Orthorhombic BaPbCu2O4 from first principles

This crystal was built from BaSrCu2O4 (Amm2; itself made from SrCuO2 by substitution) by replacing Sr by Pb.

PBE: plane-wave DFT (VASP), gave the structure
MACE-MPA-0: machine-learned potential, relaxed for itself

Computing times, on virtual CPUs of a shared server
Method | k-points | One run
PBE (VASP) | 10×10×10 | 2.1 min on 8 CPUs
revTPSS (VASP) | 10×10×10 | 6.3 min on 16 CPUs
MACE-MPA-0 | n/a | under 1 s on 1 CPU
One run is the wall time to compute the 8-atom cell from scratch, at fixed geometry with those k-points, plus any analysis of its bands, orbitals and charges, which differs between methods.

A machine-learned potential finds that this structure, once disturbed, distorts and gains at least 22 meV per atom. The density of states is a broadened average over interpolated bands, and can be 20% or more from the value at the Fermi level itself.

The crystal is orthorhombic (Amm2). Its primitive cell in POSCAR format:
BaPbCu2O4
1.0
0 -3.8684 0
4.0402 0 0
0 1.9342 8.3121
O Cu Pb Ba
4 2 1 1
Direct
0.8233 0.5 0.6466
0.1745 0 0.349
0.9482 0 0.8963
0.0556 0.5 0.1111
0.0615 0 0.123
0.9398 0.5 0.8796
0.6651 0.5 0.3301
0.3321 0 0.6642

At 0 K, MACE-MPA-0 finds it unstable, with imaginary vibration at the zone centre (down to 145i cm⁻¹).

Method | Formation energy (eV/atom) | Volume per atom (Å³) | Density of states at E_F (states/eV per atom)
PBE | −1.203 | 16.24 | 0.19
MACE-MPA-0 | −1.315 | 16.18 | n/a

It has no band gap in PBE, and the states at the Fermi level are mainly Cu d and O p.